Relaxed structures: HfMoO5

In HfMoO5, every Hf atom was replaced by V or Nb. Each began in the structure of HfMoO5, and the atoms and the lattice relaxed within its symmetry.

HfMoO5 (I4mm), unstable to distortion according to a learned potential, relaxed in optB88-vdW (SIESTA):
{"group": "I4mm", "cell": {"a": 5.322, "c": 9.604}, "sites": [["Hf", "2a", 0, 0, 0.8022], ["Mo", "2a", 0, 0, 0.1988], ["O", "2a", 0, 0, 0.0087], ["O", "8c", 0.2403, 0.2403, 0.2476]]}

NbMoO5 (I4mm), unstable to distortion according to a learned potential, relaxed in r2SCAN (VASP) (doubtful):
{"group": "I4mm", "cell": {"a": 5.23, "c": 9.317}, "sites": [["Mo", "2a", 0, 0, 0.2009], ["Nb", "2a", 0, 0, 0.8007], ["O", "2a", 0, 0, 0.0042], ["O", "8c", 0.2468, 0.2468, 0.2485]]}

NbMoO5 (I4mm), unstable to distortion according to a learned potential, relaxed in PBEsol (GPAW):
{"group": "I4mm", "cell": {"a": 5.205, "c": 9.278}, "sites": [["Mo", "2a", 0, 0, 0.2005], ["Nb", "2a", 0, 0, 0.8012], ["O", "2a", 0, 0, 0.0042], ["O", "8c", 0.2469, 0.2469, 0.2485]]}

NbMoO5 (I4mm), unstable to distortion according to a learned potential, relaxed in optB88-vdW (SIESTA):
{"group": "I4mm", "cell": {"a": 5.29, "c": 9.275}, "sites": [["Mo", "2a", 0, 0, 0.2031], ["Nb", "2a", 0, 0, 0.7987], ["O", "2a", 0, 0, 0.004], ["O", "8c", 0.2469, 0.2469, 0.2486]]}

VMoO5 (I4mm), held on the lattice of HfMoO5, relaxed in r2SCAN (VASP):
{"group": "I4mm", "cell": {"a": 5.265, "c": 9.592}, "sites": [["Mo", "2a", 0, 0, 0.1976], ["O", "2a", 0, 0, 0.0019], ["O", "8c", 0.2493, 0.2493, 0.7499], ["V", "2a", 0, 0, 0.8007]]}

VMoO5 (I4mm), held on the lattice of HfMoO5, relaxed in optB88-vdW (SIESTA):
{"group": "I4mm", "cell": {"a": 5.322, "c": 9.604}, "sites": [["Mo", "2a", 0, 0, 0.1987], ["O", "2a", 0, 0, 0.0001], ["O", "8c", 0.2486, 0.2486, 0.7501], ["V", "2a", 0, 0, 0.8007]]}
